Relaxed structures: ScCu7O12

Biaxial strain was applied to ScCu7O12 in the (110) plane. Positive strain is tensile. Indices refer to the conventional cell of the ordered crystal (Im-3). The atoms and the rest of the lattice relaxed, so that the only stress is the imposed one.

ScCu7O12 (Im-3), relaxed in PBEsol (GPAW):
{"group": "Im-3", "cell": {"a": 7.201}, "sites": [["Cu", "6b", 0, 0, 0.5], ["Cu", "8c", 0.25, 0.25, 0.25], ["O", "24g", 0, 0.3008, 0.1668], ["Sc", "2a", 0, 0, 0]]}

ScCu7O12 (Im-3), -1.5% biaxial strain in the (110) plane, relaxed in r2SCAN (VASP):
{"group": "C2/m", "cell": {"a": 10.016, "b": 7.082, "c": 7.192, "beta": 134.13}, "sites": [["Cu", "2b", 0, 0.5, 0], ["Cu", "2c", 0, 0, 0.5], ["Cu", "2d", 0, 0.5, 0.5], ["Cu", "4e", 0.25, 0.25, 0], ["Cu", "4f", 0.25, 0.25, 0.5], ["O", "4i", 0.1961, 0.5, 0.8632], ["O", "4i", 0.1982, 0.5, 0.5289], ["O", "8j", 0.0009, 0.1699, 0.6975], ["O", "8j", 0.1681, 0.3016, 0.1684], ["Sc", "2a", 0, 0, 0]]}

ScCu7O12 (Im-3), -1.5% biaxial strain in the (110) plane, relaxed in PBEsol (GPAW):
{"group": "C2/m", "cell": {"a": 10.032, "b": 7.093, "c": 7.206, "beta": 134.1}, "sites": [["Cu", "2b", 0, 0.5, 0], ["Cu", "2c", 0, 0, 0.5], ["Cu", "2d", 0, 0.5, 0.5], ["Cu", "4e", 0.25, 0.25, 0], ["Cu", "4f", 0.25, 0.25, 0.5], ["O", "4i", 0.197, 0.5, 0.8631], ["O", "4i", 0.2011, 0.5, 0.5344], ["O", "8j", 0.0013, 0.1685, 0.6997], ["O", "8j", 0.1666, 0.2996, 0.1675], ["Sc", "2a", 0, 0, 0]]}

ScCu7O12 (Im-3), +1.5% biaxial strain in the (110) plane, relaxed in r2SCAN (VASP):
{"group": "C2/m", "cell": {"a": 10.018, "b": 7.298, "c": 7.19, "beta": 134.14}, "sites": [["Cu", "2b", 0, 0.5, 0], ["Cu", "2c", 0, 0, 0.5], ["Cu", "2d", 0, 0.5, 0.5], ["Cu", "4e", 0.25, 0.25, 0], ["Cu", "4f", 0.25, 0.25, 0.5], ["O", "4i", 0.1968, 0.5, 0.8639], ["O", "4i", 0.1982, 0.5, 0.5279], ["O", "8j", 0.0008, 0.1669, 0.6988], ["O", "8j", 0.1685, 0.3039, 0.1688], ["Sc", "2a", 0, 0, 0]]}

ScCu7O12 (Im-3), +1.5% biaxial strain in the (110) plane, relaxed in PBEsol (GPAW):
{"group": "C2/m", "cell": {"a": 10.026, "b": 7.309, "c": 7.2, "beta": 134.12}, "sites": [["Cu", "2b", 0, 0.5, 0], ["Cu", "2c", 0, 0, 0.5], ["Cu", "2d", 0, 0.5, 0.5], ["Cu", "4e", 0.25, 0.25, 0], ["Cu", "4f", 0.25, 0.25, 0.5], ["O", "4i", 0.1979, 0.5, 0.8642], ["O", "4i", 0.201, 0.5, 0.533], ["O", "8j", 0.0012, 0.1652, 0.7011], ["O", "8j", 0.1669, 0.302, 0.1677], ["Sc", "2a", 0, 0, 0]]}

ScCu7O12 (Im-3), +3% biaxial strain in the (110) plane, relaxed in r2SCAN (VASP):
{"group": "C2/m", "cell": {"a": 9.878, "b": 7.406, "c": 7.193, "beta": 133.28}, "sites": [["Cu", "2b", 0, 0.5, 0], ["Cu", "2c", 0, 0, 0.5], ["Cu", "2d", 0, 0.5, 0.5], ["Cu", "4e", 0.25, 0.25, 0], ["Cu", "4f", 0.25, 0.25, 0.5], ["O", "4i", 0.1968, 0.5, 0.862], ["O", "4i", 0.1984, 0.5, 0.5256], ["O", "8j", 0.0014, 0.1654, 0.7], ["O", "8j", 0.1684, 0.3052, 0.1688], ["Sc", "2a", 0, 0, 0]]}

ScCu7O12 (Im-3), +3% biaxial strain in the (110) plane, relaxed in PBEsol (GPAW):
{"group": "C2/m", "cell": {"a": 9.875, "b": 7.417, "c": 7.199, "beta": 133.24}, "sites": [["Cu", "2b", 0, 0.5, 0], ["Cu", "2c", 0, 0, 0.5], ["Cu", "2d", 0, 0.5, 0.5], ["Cu", "4e", 0.25, 0.25, 0], ["Cu", "4f", 0.25, 0.25, 0.5], ["O", "4i", 0.1971, 0.5, 0.8623], ["O", "4i", 0.2023, 0.5, 0.5322], ["O", "8j", 0.0023, 0.1637, 0.7028], ["O", "8j", 0.1667, 0.3033, 0.1684], ["Sc", "2a", 0, 0, 0]]}

ScCu7O12 (Im-3), +3% biaxial strain in the (110) plane, other dimensions held, relaxed in r2SCAN (VASP):
{"group": "C2/m", "cell": {"a": 10.168, "b": 7.406, "c": 7.299, "beta": 134.15}, "sites": [["Cu", "2b", 0, 0.5, 0], ["Cu", "2c", 0, 0, 0.5], ["Cu", "2d", 0, 0.5, 0.5], ["Cu", "4e", 0.25, 0.25, 0], ["Cu", "4f", 0.25, 0.25, 0.5], ["O", "4i", 0.1649, 0, 0.8625], ["O", "4i", 0.1699, 0, 0.4734], ["O", "8j", 0.0007, 0.3045, 0.8332], ["O", "8j", 0.1977, 0.3342, 0.6978], ["Sc", "2a", 0, 0, 0]]}

ScCu7O12 (Im-3), +3% biaxial strain in the (110) plane, other dimensions held, relaxed in PBEsol (GPAW):
{"group": "C2/m", "cell": {"a": 10.184, "b": 7.417, "c": 7.31, "beta": 134.15}, "sites": [["Cu", "2b", 0, 0.5, 0], ["Cu", "2c", 0, 0, 0.5], ["Cu", "2d", 0, 0.5, 0.5], ["Cu", "4e", 0.25, 0.25, 0], ["Cu", "4f", 0.25, 0.25, 0.5], ["O", "4i", 0.164, 0, 0.8628], ["O", "4i", 0.1674, 0, 0.4678], ["O", "8j", 0.0001, 0.3024, 0.1658], ["O", "8j", 0.1997, 0.3361, 0.7005], ["Sc", "2a", 0, 0, 0]]}
